Crystal record: MoCrS6 (Pm)

This crystal was modelled from WCrO6 (Pm; itself made from CrO3 by substitution) by replacing W by Mo, then replacing O by S.

How was it computed?
Structure relaxed by PBE+D3(BJ) in a DFT program. Also run on that structure: the hybrid HSE06.

Computing times, on virtual CPUs of a shared Intel Xeon (Granite Rapids) server
Method | k-points | One run
PBE+D3(BJ) | 8×5×6 | 3 min on 1 CPU
r2SCAN+rVV10 | 8×5×6 | 5.2 min on 1 CPU
HSE06 | 4×3×4 | 11 min on 1 CPU
One run is the wall time to compute the 8-atom cell from scratch, at fixed geometry with those k-points, plus any analysis of its bands, orbitals and charges, which differs between methods.

A machine-learned potential finds that this structure, once disturbed, distorts and gains at least 62 meV per atom. The properties listed below are for a state with no moment on Cr. The formation energy's elemental references include the S8 molecule.

Where are the atoms?
Monoclinic, Pm (No. 6), with a = 5.610 Å, b = 6.821 Å, c = 5.851 Å, β = 118.6°
S 1b (0.606, 1/2, 0.148), 1a (0.395, 0, 0.616), 1a (0.766, 0, 0.247), 1b (0.269, 1/2, 0.501), 2c (0.987, 0.243, 0.847)
Cr 1a (0.777, 0, 0.912)
Mo 1b (0.212, 1/2, 0.115)

Cr has 4 S at 1.99 to 2.17 Å; Mo has 4 S at 2.12 to 2.29 Å.

What does the calculation predict?
Property | Method and value
Band gap (eV) | PBE+D3(BJ) gives 0.11, HSE06 gives 0.71
Formation energy (eV/atom) | PBE+D3(BJ) gives −0.229
Volume per atom (Å³) | PBE+D3(BJ) gives 24.58